Relaxed structures: Sc4S5Se

Films of Sc4S5Se with (010) faces were cut to different thicknesses. Each has the bulk's composition, and bare surfaces. Indices refer to the conventional cell of the ordered crystal (C2/m). The in-plane lattice was held at the bulk's, and all atoms relaxed.

Sc4S5Se (C2/m), relaxed in r2SCAN:
{"group": "C2/m", "cell": {"a": 16.132, "b": 3.732, "c": 7.65, "beta": 105.51}, "sites": [["S", "2c", 0, 0, 0.5], ["S", "4i", 0.1614, 0.5, 0.8658], ["S", "4i", 0.1622, 0.5, 0.3261], ["Sc", "4i", 0.005, 0.5, 0.2704], ["Sc", "4i", 0.181, 0, 0.1176], ["Se", "2a", 0, 0, 0]]}

The (010) surface of Sc4S5Se (C2/m), 3.7 Å film, relaxed in HSE06:
20
Lattice="15.9121 -0.0837 0 -1.6104 7.4969 0 0 0 14.8404" pbc="T T F"
S 7.956 -0.042 6.013
S 13.676 1.375 6.115
Se 7.151 3.707 6.119
S 0.625 6.038 6.115
S 2.212 2.454 6.561
S 12.09 4.959 6.561
Sc -0.214 2.139 7.237
Sc 14.515 5.274 7.237
Sc 4.454 3.405 7.263
Sc 9.848 4.009 7.263
Sc 2.697 0.302 7.577
Sc 7.364 1.568 7.603
Sc 6.937 5.845 7.603
Sc 11.605 7.111 7.577
S 4.939 1.252 8.28
S 9.363 6.161 8.28
Se 0 0 8.721
S 9.387 2.248 8.725
S 4.915 5.165 8.725
S -0.805 3.748 8.828

The (010) surface of Sc4S5Se (C2/m), 3.7 Å film, relaxed in PBEsol:
20
Lattice="15.7127 0.0001 0 -1.5513 7.3964 0 0 0 14.8404" pbc="T T F"
S 7.856 0 6.046
S 13.454 1.452 6.128
S 0.707 5.945 6.128
Se 7.081 3.698 6.164
S 2.203 2.419 6.532
S 11.959 4.978 6.532
Sc -0.206 2.114 7.181
Sc 4.411 3.396 7.232
Sc 9.75 4.001 7.232
Sc 14.368 5.283 7.181
Sc 2.67 0.302 7.609
Sc 11.492 7.094 7.609
Sc 7.287 1.585 7.66
Sc 6.874 5.812 7.66
S 4.878 1.28 8.309
S 9.283 6.117 8.309
Se 0 0 8.676
S 9.339 2.247 8.712
S 4.822 5.15 8.712
S -0.776 3.698 8.795

The (010) surface of Sc4S5Se (C2/m), 3.7 Å film, relaxed in r2SCAN:
20
Lattice="15.9038 -0.0442 0 -1.5911 7.4838 0 0 0 14.8404" pbc="T T F"
S 7.952 -0.022 6.012
S 13.645 1.412 6.127
Se 7.156 3.72 6.124
S 0.668 6.028 6.127
S 2.21 2.45 6.552
S 12.102 4.99 6.552
Sc -0.216 2.133 7.227
Sc 4.455 3.412 7.239
Sc 9.858 4.028 7.239
Sc 14.529 5.307 7.227
Sc 2.702 0.308 7.602
Sc 7.373 1.587 7.613
Sc 6.94 5.852 7.613
Sc 11.611 7.131 7.602
S 4.946 1.27 8.288
S 9.367 6.17 8.288
Se 0 0 8.716
S 9.415 2.264 8.713
S 4.897 5.176 8.713
S -0.796 3.742 8.828

The (010) surface of Sc4S5Se (C2/m), 5.5 Å film, relaxed in HSE06:
30
Lattice="15.9121 -0.0837 0 -1.6104 7.4969 0 0 0 16.6808" pbc="T T F"
S 13.911 2.399 5.482
S 0.391 5.014 5.482
S 2.577 1.709 6.227
S 11.725 5.705 6.227
Sc 0.243 2.739 6.275
Se 7.151 3.707 6.314
Sc 14.059 4.674 6.275
S 7.956 -0.042 6.601
Sc 4.681 2.954 6.69
Sc 9.621 4.459 6.69
Se 0 0 8.34
Sc 2.6 0.448 8.34
S 5.103 1.2 8.34
Sc 7.786 1.585 8.34
S 10.158 2.787 8.34
S -0.805 3.748 8.34
S 4.143 4.627 8.34
Sc 6.516 5.828 8.34
S 9.199 6.213 8.34
Sc 11.702 6.965 8.34
Sc 4.681 2.954 9.991
Sc 9.621 4.459 9.991
S 7.956 -0.042 10.079
Sc 0.243 2.739 10.406
Se 7.151 3.707 10.367
Sc 14.059 4.674 10.406
S 2.577 1.709 10.454
S 11.725 5.705 10.454
S 13.911 2.399 11.199
S 0.391 5.014 11.199

The (010) surface of Sc4S5Se (C2/m), 5.5 Å film, relaxed in PBEsol:
30
Lattice="15.7127 0.0001 0 -1.5513 7.3964 0 0 0 16.6808" pbc="T T F"
S 13.71 2.462 5.545
S 0.452 4.934 5.545
S 2.566 1.627 6.24
S 11.596 5.77 6.24
Sc 0.249 2.653 6.328
Se 7.081 3.698 6.333
Sc 13.913 4.743 6.328
S 7.856 0 6.609
Sc 4.632 2.909 6.699
Sc 9.529 4.488 6.699
Se 0 0 8.34
Sc 2.614 0.363 8.34
S 5.083 1.171 8.34
Sc 7.711 1.637 8.34
S 10.075 2.815 8.34
S -0.776 3.698 8.34
S 4.087 4.581 8.34
Sc 6.45 5.759 8.34
S 9.078 6.226 8.34
Sc 11.547 7.034 8.34
Sc 4.632 2.909 9.982
Sc 9.529 4.488 9.982
S 7.856 0 10.072
Se 7.081 3.698 10.348
S 2.566 1.627 10.441
Sc 0.249 2.653 10.352
Sc 13.913 4.743 10.352
S 11.596 5.77 10.441
S 13.71 2.462 11.136
S 0.452 4.934 11.136

The (010) surface of Sc4S5Se (C2/m), 5.5 Å film, relaxed in r2SCAN:
30
Lattice="15.9038 -0.0442 0 -1.5911 7.4838 0 0 0 16.6808" pbc="T T F"
S 13.894 2.436 5.491
S 0.418 5.004 5.491
S 2.582 1.693 6.227
S 11.731 5.746 6.227
Sc 0.247 2.717 6.285
Se 7.156 3.72 6.31
Sc 14.065 4.723 6.285
S 7.952 -0.022 6.598
Sc 4.682 2.959 6.684
Sc 9.63 4.481 6.684
Se 0 0 8.34
Sc 2.614 0.418 8.34
S 5.12 1.208 8.34
Sc 7.789 1.613 8.34
S 10.174 2.803 8.34
S -0.796 3.742 8.34
S 4.139 4.637 8.34
Sc 6.523 5.827 8.34
S 9.193 6.231 8.34
Sc 11.699 7.021 8.34
Sc 4.682 2.959 9.996
Sc 9.63 4.481 9.996
S 7.952 -0.022 10.083
Sc 0.247 2.717 10.396
Se 7.156 3.72 10.371
Sc 14.065 4.723 10.396
S 2.582 1.693 10.454
S 11.731 5.746 10.454
S 13.894 2.436 11.19
S 0.418 5.004 11.19

The (010) surface of Sc4S5Se (C2/m), 7.4 Å film, relaxed in HSE06:
40
Lattice="15.9121 -0.0837 0 -1.6104 7.4969 0 0 0 18.5211" pbc="T T F"
S 7.956 -0.042 5.918
Se 7.151 3.707 5.961
S 2.473 1.663 6.298
S 11.829 5.75 6.298
S 13.963 2.22 6.695
S 0.339 5.193 6.695
Sc 4.548 2.841 6.901
Sc 9.753 4.573 6.901
Sc 0.471 2.701 7.456
Sc 13.83 4.713 7.456
Sc 7.768 1.665 7.557
Sc 6.533 5.749 7.557
Sc 13.289 0.119 8.046
Sc 1.013 7.294 8.046
S 10.13 2.552 8.132
S 4.172 4.861 8.132
Se 0 0 8.57
S 5.121 1.292 8.585
S 9.18 6.122 8.585
S 7.956 -0.042 9.245
S -0.805 3.748 9.276
S 2.03 2.415 9.937
S 12.272 4.998 9.937
Se 7.151 3.707 9.951
S 12.933 1.071 10.39
S 1.369 6.342 10.39
Sc 9.774 3.504 10.475
Sc 4.528 3.909 10.475
Sc 15.295 1.958 10.964
Sc -0.993 5.455 10.964
Sc 6.68 1.006 11.065
Sc 7.622 6.407 11.065
Sc 2.603 0.866 11.62
Sc 11.699 6.547 11.62
S 9.1 1.403 11.826
S 5.202 6.01 11.826
S 4.678 2.043 12.223
S 9.623 5.37 12.223
Se 0 0 12.56
S -0.805 3.748 12.603

The (010) surface of Sc4S5Se (C2/m), 7.4 Å film, relaxed in PBEsol:
40
Lattice="15.7127 0.0001 0 -1.5513 7.3964 0 0 0 18.5211" pbc="T T F"
S 7.856 0 5.944
Se 7.081 3.698 5.954
S 2.482 1.634 6.311
S 11.68 5.762 6.311
S 13.779 2.251 6.776
S 0.382 5.145 6.776
Sc 4.519 2.847 6.899
Sc 9.643 4.55 6.899
Sc 0.489 2.644 7.487
Sc 13.673 4.753 7.487
Sc 7.692 1.707 7.58
Sc 6.469 5.689 7.58
Sc 13.09 0.151 8.123
S 10.07 2.525 8.094
S 4.091 4.872 8.094
Sc 1.071 7.246 8.123
Se 0 0 8.6
S 5.061 1.385 8.678
S 9.1 6.012 8.678
S 7.856 0 9.227
S -0.776 3.698 9.294
S 2.02 2.313 9.843
S 12.142 5.083 9.843
Se 7.081 3.698 9.921
S 12.723 1.174 10.427
Sc 9.703 3.548 10.398
Sc 4.458 3.849 10.398
S 1.438 6.223 10.427
Sc 15.101 1.991 10.942
Sc -0.94 5.406 10.942
Sc 6.592 1.055 11.035
Sc 7.569 6.342 11.035
Sc 2.562 0.851 11.622
Sc 11.599 6.545 11.622
S 9.014 1.447 11.745
S 5.147 5.95 11.745
S 4.599 2.064 12.21
S 9.562 5.332 12.21
Se 0 0 12.567
S -0.776 3.698 12.577

The (010) surface of Sc4S5Se (C2/m), 7.4 Å film, relaxed in r2SCAN:
40
Lattice="15.9038 -0.0442 0 -1.5911 7.4838 0 0 0 18.5211" pbc="T T F"
S 7.952 -0.022 5.909
Se 7.156 3.72 5.956
S 2.477 1.662 6.29
S 11.836 5.778 6.29
S 13.94 2.259 6.692
S 0.372 5.18 6.692
Sc 4.55 2.854 6.882
Sc 9.762 4.585 6.882
Sc 0.47 2.677 7.453
Sc 13.843 4.763 7.453
Sc 7.767 1.685 7.554
Sc 6.546 5.755 7.554
Sc 13.261 0.164 8.043
Sc 1.051 7.276 8.043
S 10.141 2.561 8.123
S 4.172 4.879 8.123
Se 0 0 8.554
S 5.121 1.304 8.576
S 9.192 6.135 8.576
S 7.952 -0.022 9.244
S -0.796 3.742 9.277
S 2.035 2.416 9.945
S 12.277 5.024 9.945
Se 7.156 3.72 9.967
S 12.919 1.115 10.399
S 1.393 6.325 10.399
Sc 9.799 3.512 10.478
Sc 4.514 3.928 10.478
Sc 15.293 1.991 10.967
Sc -0.981 5.449 10.967
Sc 6.686 1.043 11.068
Sc 7.626 6.397 11.068
Sc 2.606 0.865 11.639
Sc 11.707 6.574 11.639
S 9.12 1.416 11.829
S 5.193 6.023 11.829
S 4.68 2.058 12.232
S 9.633 5.382 12.232
Se 0 0 12.565
S -0.796 3.742 12.612
